Monoclinic MgFeMo2O8 from first principles

The starting structure is that of MgMoO4 (C2/m), with the Mg on one of its sites replaced by Fe.

VASP relaxed the atoms and the lattice in PBE+U, with PBE PAW potentials (O, Mg, Fe_pv, Mo_pv), a 520 eV cutoff, Gaussian smearing of 0.05 eV, U = 5.3 eV on Fe d, U = 4.38 eV on Mo d and 3×3×3 k-points along the computed cell's own vectors. r2SCAN was run once at that geometry, with no U, from the same starting spins. The spins are collinear and spin–orbit coupling is left out, so no moment has an orbital part. An atom's moment is the part within a sphere round it, so the atoms' moments needn't add up to the cell's. In a test, such moments on V to Ni lay typically 0.2 to 0.4 μB from measured ordered moments. In a test, a search of spin orders like the one below ended with antiparallel spins for three in four known antiferromagnets, and with parallel ones for seven in eight ferromagnets.

Computing times, on virtual CPUs of a shared Intel Xeon server
Method | k-points | Work | Runs | Total CPU time
PBE+U (VASP) | 3×3×3 | 1 cell of 24 atoms, relaxed | 3 | 77 min
r2SCAN (VASP) | 3×3×3 | 1 cell of 24 atoms, fixed geometry | 1 | 53 min
A total includes any relaxation, mostly from another method's geometry, and further runs for band edges, spin states, other properties or references, whose cells and meshes can differ.

The PBE+U formation energy is against the pure elements, each relaxed by the same method but with no U on Fe or Mo. It includes the fitted corrections of Wang et al. (2021) that the Materials Project uses: −0.687 eV for each O, −2.256 eV for each Fe and −3.202 eV for each Mo. In a test on known compounds, such values lay typically 0.05 eV per atom from measured enthalpies, and over 0.18 in one case of ten. It doesn't show whether the crystal is stable against other compounds.

The crystal is monoclinic, C2/m (No. 12), with a = 10.375 Å, b = 9.547 Å, c = 7.105 Å, β = 106.0°. These and the sites are of the conventional cell, and the computed one has 24 atoms.

Element | Site | Position | Spin moment in PBE+U (μB) | Spin moment in r2SCAN (μB)
O | 4i | 0.3002, 0, 0.3557 | 0.00 | 0.01
O | 8j | 0.1353, 0.1511, 0.0354 | 0.01 | 0.04
O | 4i | 0.6431, 0, 0.0441 | 0.02 | 0.04
O | 8j | 0.0452, 0.3458, 0.3071 | 0.01 | 0.03
O | 8j | 0.1384, 0.1437, 0.6070 | 0.00 | 0.01
Mg | 4i | 0.2970, 0, 0.6414 | 0.00 | 0.00
Fe | 4g | 0, 0.3186, 0 | 3.75 | 3.67
Mo | 4i | 0.2309, 0, 0.0990 | 0.05 | 0.00
Mo | 4h | 0, 0.2482, 1/2 | 0.04 | 0.04

Property | Method and value
Net spin moment of the 24-atom cell | PBE+U gives 8.00 μB, r2SCAN gives 8.00 μB
Formation energy | PBE+U gives −2.212 eV/atom
Volume | PBE+U gives 14.09 Å³ per atom

In PBE+U the state given has parallel spins, and a gap at the computed k-points. Its spins started with sizes of 5 μB on Fe and 1 μB on Mo. The crystal was first relaxed from a start with parallel spins, and one other pattern of signs was then tried at that geometry. The first state is the one given. The other had antiparallel spins that cancel, and lay within 1 meV per atom of Fe of it, above or below. So small a difference leaves the true order open. The relaxation kept the symmetry of the atoms and their starting spins. Any distortions of under 0.02 Å were then averaged out.